Relaxed structures: NaLiGe2Si2N6

The amount of C in NaLiGe2Si2N6 was varied, by putting it in place of one N atom (next to 2 Ge) in cells of 36, 24 and 12 atoms. In each cell the atoms and the lattice relaxed.

NaLiGe2Si2N6 (Cm), relaxed in r2SCAN+rVV10 (VASP):
{"group": "Cm", "cell": {"a": 5.556, "b": 9.595, "c": 4.974, "beta": 90.0}, "sites": [["Ge", "4b", 0.1565, 0.1676, 0.0125], ["Li", "2a", 0.3461, 0, 0.5111], ["N", "2a", 0.2503, 0.5, 0.4507], ["N", "2a", 0.2716, 0, 0.9196], ["N", "4b", 0.128, 0.2087, 0.382], ["N", "4b", 0.3592, 0.2976, 0.8559], ["Na", "2a", 0.1691, 0.5, 0.9857], ["Si", "4b", 0.3378, 0.3332, 0.513]]}

C substituting for N (next to 2 Ge) in NaLiGe2Si2N6 (Cm), 5.56% C, spin-polarized, relaxed in PBE (Quantum ESPRESSO):
36
Lattice="2.8008 -4.8592 5.0244 2.8008 4.8592 5.0244 -5.6102 0 5.0293" pbc="T T T"
N -1.384 0 2.323
N 2.011 -2.953 4.308
N -0.78 -2.023 4.303
N -0.78 2.023 4.303
N 2.011 2.953 4.308
C 1.416 0 4.449
N -4.046 0 4.705
Na -1.797 0 4.963
Ge 0.88 -1.678 5.093
Ge 0.88 1.678 5.093
N -2.1 -2.822 6.942
N 3.509 -2.804 6.927
N 0.709 -2.069 6.944
N 0.709 2.069 6.944
N -2.1 2.822 6.942
N 3.509 2.804 6.927
N -1.361 0 7.297
Li -3.59 0 7.433
Si 1.907 -3.236 7.617
Si -0.905 -1.629 7.601
Si -0.905 1.629 7.601
Si 1.907 3.236 7.617
Li 1.923 0 7.664
N -0.801 -1.988 9.323
N -0.801 1.988 9.323
N 1.46 0 9.661
Na -1.875 0 9.955
Ge -1.932 -3.241 10.116
Ge 0.85 -1.625 10.12
Na 3.686 0 10.056
Ge 0.85 1.625 10.12
Ge -1.932 3.241 10.116
N -1.421 0 12.292
Si -0.922 -1.611 12.628
Si -0.922 1.611 12.628
Li 1.981 0 12.705

C substituting for N (next to 2 Ge) in NaLiGe2Si2N6 (Cm), 8.33% C, spin-polarized, relaxed in PBE (Quantum ESPRESSO):
24
Lattice="-5.6089 0 0.0075 -2.8111 -4.8784 5.0328 -2.8111 4.8784 5.0328" pbc="T T T"
N -1.357 0 2.298
Li -3.581 0 2.443
Si -6.509 -1.63 2.598
Si -6.509 1.63 2.598
N -3.606 -2.944 4.317
N -6.404 -2.018 4.312
N -6.404 2.018 4.312
N -3.606 2.944 4.317
C -4.188 0 4.479
Na -7.455 0 4.954
Ge -7.555 -3.249 5.11
Ge -4.742 -1.677 5.107
Ge -4.742 1.677 5.107
Ge -7.555 3.249 5.11
N -7.721 -2.801 6.945
N -7.721 2.801 6.945
N -4.915 -2.076 6.96
N -4.915 2.076 6.96
N -7.016 0 7.301
Si -6.53 -1.623 7.618
Si -6.53 1.623 7.618
Li -9.26 0 7.713
N -9.707 0 9.747
Na -7.479 0 10.045

C substituting for N (next to 2 Ge) in NaLiGe2Si2N6 (Cm), 16.7% C, spin-polarized, relaxed in PBE (Quantum ESPRESSO):
12
Lattice="-0.0189 0 5.0432 2.7995 -4.9336 -0.0106 2.7995 4.9336 -0.0106" pbc="T T T"
Ge 3.669 -3.241 0.075
Ge 3.669 3.241 0.075
N 3.474 -2.795 1.914
N 3.474 2.795 1.914
N 4.236 0 2.27
Li 2.029 0 2.515
Si 1.885 -3.295 2.595
Si 1.885 3.295 2.595
N 1.983 -2.954 4.323
N 1.983 2.954 4.323
C 1.424 0 4.549
Na 3.761 0 4.972

C substituting for N (next to 2 Ge) in NaLiGe2Si2N6 (Cm), 16.7% C, spin-polarized, relaxed in r2SCAN+rVV10 (VASP):
12
Lattice="-0.0209 0 4.9969 2.772 -4.9059 -0.0117 2.772 4.9059 -0.0117" pbc="T T T"
Ge 3.64 -3.22 0.08
Ge 3.64 3.22 0.08
N 3.436 -2.776 1.907
N 3.436 2.776 1.907
N 4.204 0 2.235
Li 1.991 0 2.454
Si 1.862 -3.28 2.574
Si 1.862 3.28 2.574
N 1.954 -2.958 4.288
N 1.954 2.958 4.288
C 1.429 0 4.508
Na 3.723 0 4.915
